Relaxed structures: InAlAsSb

One point defect at a time was put into InAlAsSb: In-on-As antisite; As-on-Sb antisite. The perfect cell has 28 atoms. Its lattice was held, and the atoms relaxed.

A neutral In-on-As antisite in InAlAsSb (R3m), 28-atom cell, spin-polarized, relaxed in PBE (VASP):
{"group": "R3", "cell": {"a": 11.63, "c": 21.408}, "sites": [["Al", "3a", 0, 0, 0.7928], ["Al", "9b", 0.0475, 0.2357, 0.4474], ["Al", "9b", 0.143, 0.7127, 0.7789], ["As", "9b", 0.0451, 0.2338, 0.3319], ["As", "9b", 0.1423, 0.7085, 0.6637], ["In", "3a", 0, 0, 0.2889], ["In", "3a", 0, 0, 0.6652], ["In", "9b", 0.0431, 0.2384, 0.9572], ["In", "9b", 0.1364, 0.7167, 0.2905], ["Sb", "3a", 0, 0, 0.1558], ["Sb", "9b", 0.0486, 0.2429, 0.8232], ["Sb", "9b", 0.1415, 0.715, 0.1562]]}

A neutral As-on-Sb antisite in InAlAsSb (R3m), 28-atom cell, relaxed in PBE (VASP):
{"group": "R3", "cell": {"a": 11.63, "c": 21.408}, "sites": [["Al", "3a", 0, 0, 0.4953], ["Al", "9b", 0.0499, 0.2378, 0.1615], ["Al", "9b", 0.1532, 0.7108, 0.4971], ["As", "3a", 0, 0, 0.3798], ["As", "3a", 0, 0, 0.8701], ["As", "9b", 0.0472, 0.2362, 0.0451], ["As", "9b", 0.1443, 0.7129, 0.3809], ["In", "3a", 0, 0, 0.9989], ["In", "9b", 0.0465, 0.2377, 0.6706], ["In", "9b", 0.1414, 0.7132, 0.0057], ["Sb", "9b", 0.0503, 0.2416, 0.5365], ["Sb", "9b", 0.1424, 0.7175, 0.8712]]}
